Relaxed structures: Nb3VN4

In Nb3VN4, every V atom was replaced by Al, Zr, Mo or Ta. Each began in the structure of Nb3VN4, and the atoms and the lattice relaxed within its symmetry.

Nb3VN4 (Pm-3m), spin-polarized, unstable to distortion according to a learned potential, relaxed in PBE (VASP):
{"group": "Pm-3m", "cell": {"a": 4.368}, "sites": [["N", "1b", 0.5, 0.5, 0.5], ["N", "3d", 0, 0, 0.5], ["Nb", "3c", 0, 0.5, 0.5], ["V", "1a", 0, 0, 0]]}

Nb3VN4 (Pm-3m), spin-polarized, unstable to distortion according to a learned potential, relaxed in r2SCAN (VASP) (doubtful):
{"group": "Pm-3m", "cell": {"a": 4.383}, "sites": [["N", "1b", 0.5, 0.5, 0.5], ["N", "3d", 0, 0, 0.5], ["Nb", "3c", 0, 0.5, 0.5], ["V", "1a", 0, 0, 0]]}

Nb3AlN4 (Pm-3m), unstable to distortion according to a learned potential, relaxed in r2SCAN (VASP):
{"group": "Pm-3m", "cell": {"a": 4.399}, "sites": [["Al", "1a", 0, 0, 0], ["N", "1b", 0.5, 0.5, 0.5], ["N", "3d", 0, 0, 0.5], ["Nb", "3c", 0, 0.5, 0.5]]}

Nb3ZrN4 (Pm-3m), unstable to distortion according to a learned potential, relaxed in PBE (VASP):
{"group": "Pm-3m", "cell": {"a": 4.463}, "sites": [["N", "1b", 0.5, 0.5, 0.5], ["N", "3d", 0, 0, 0.5], ["Nb", "3c", 0, 0.5, 0.5], ["Zr", "1a", 0, 0, 0]]}

Nb3ZrN4 (Pm-3m), unstable to distortion according to a learned potential, relaxed in r2SCAN (VASP):
{"group": "Pm-3m", "cell": {"a": 4.482}, "sites": [["N", "1b", 0.5, 0.5, 0.5], ["N", "3d", 0, 0, 0.5], ["Nb", "3c", 0, 0.5, 0.5], ["Zr", "1a", 0, 0, 0]]}

Nb3MoN4 (Pm-3m), unstable to distortion according to a learned potential, relaxed in PBE (VASP):
{"group": "Pm-3m", "cell": {"a": 4.399}, "sites": [["Mo", "1a", 0, 0, 0], ["N", "1b", 0.5, 0.5, 0.5], ["N", "3d", 0, 0, 0.5], ["Nb", "3c", 0, 0.5, 0.5]]}

Nb3MoN4 (Pm-3m), unstable to distortion according to a learned potential, relaxed in r2SCAN (VASP):
{"group": "Pm-3m", "cell": {"a": 4.421}, "sites": [["Mo", "1a", 0, 0, 0], ["N", "1b", 0.5, 0.5, 0.5], ["N", "3d", 0, 0, 0.5], ["Nb", "3c", 0, 0.5, 0.5]]}

Nb3TaN4 (Pm-3m), unstable to distortion according to a learned potential, relaxed in r2SCAN (VASP):
{"group": "Pm-3m", "cell": {"a": 4.438}, "sites": [["N", "1b", 0.5, 0.5, 0.5], ["N", "3d", 0, 0, 0.5], ["Nb", "3c", 0, 0.5, 0.5], ["Ta", "1a", 0, 0, 0]]}

Nb3TaN4 (Pm-3m), held on the lattice of Nb3VN4, relaxed in PBE (VASP):
{"group": "Pm-3m", "cell": {"a": 4.368}, "sites": [["N", "1b", 0.5, 0.5, 0.5], ["N", "3d", 0, 0, 0.5], ["Nb", "3c", 0, 0.5, 0.5], ["Ta", "1a", 0, 0, 0]]}

Nb3TaN4 (Pm-3m), held on the lattice of Nb3VN4, relaxed in r2SCAN (VASP):
{"group": "Pm-3m", "cell": {"a": 4.383}, "sites": [["N", "1b", 0.5, 0.5, 0.5], ["N", "3d", 0, 0, 0.5], ["Nb", "3c", 0, 0.5, 0.5], ["Ta", "1a", 0, 0, 0]]}
